Computed properties of In6AlPSb6 (Imm2)

This crystal was modelled from Ga6AlAsSb6 (Imm2; itself made from GaSb by substitution) by replacing As by P, then replacing Ga by In.

We optimised the atoms and lattice with plane-wave r2SCAN in our DFT code, keeping the symmetry. We then ran the hybrid HSE06 (our DFT code) on the result. For comparison we relaxed it with PBEsol (our DFT code).

Computing times, on virtual CPUs of a shared Intel Xeon server
Method | k-points | One run
r2SCAN (our DFT code) | 7×7×7 | 4.2 min on 6 CPUs
r2SCAN (VASP) | 7×7×7 | not given
PBEsol (our DFT code) | 7×7×7 | 5.1 min on 2 CPUs
r2SCAN+D4 (our DFT code) | 7×7×7 | 2.6 min on 2 CPUs
HISS (our DFT code) | 4×4×4 | 83 s on 8 CPUs
HSE06 (our DFT code) | 7×7×7 | 3.5 min on 16 CPUs
One run is the wall time to compute the 14-atom cell from scratch, at fixed geometry with those k-points, plus any analysis of its bands, orbitals and charges, which differs between methods.

Spin-orbit coupling is left out of the properties listed below, though the crystal holds Sb. The formation energy's elemental references include orthorhombic P.

Band gap (eV): r2SCAN gives 0.06, HSE06 gives 0.27, PBEsol gives 0.00
Formation energy (eV/atom): r2SCAN gives −0.246, PBEsol gives −0.085
Volume per atom (Å³): r2SCAN gives 32.75, PBEsol gives 32.22

The r2SCAN gap is so narrow that the bands may be crossed or inverted. The hybrid HISS in our DFT code disagrees on the band gap, giving 0.56 eV.

At 0 K, the machine-learned potential SevenNet-0 finds no imaginary vibration in a supercell of 56 atoms.

data_In6AlPSb6
_symmetry_space_group_name_H-M 'Imm2'
_symmetry_Int_Tables_number 44
_cell_length_a 4.513
_cell_length_b 31.889
_cell_length_c 6.372
_cell_angle_alpha 90
_cell_angle_beta 90
_cell_angle_gamma 90
loop_
_atom_site_label
_atom_site_fract_x
_atom_site_fract_y
_atom_site_fract_z
Al1 0 0 0.966
In1 0 0.288 0.0052
In2 0 0.1393 0.0072
In3 0 0.4381 0.0099
P1 0 0.5 0.2758
Sb1 0 0.2136 0.2462
Sb2 0 0.3623 0.2449
Sb3 0 0.0638 0.2408

Al has 2 P at 2.56 and 2 Sb at 2.68 Å.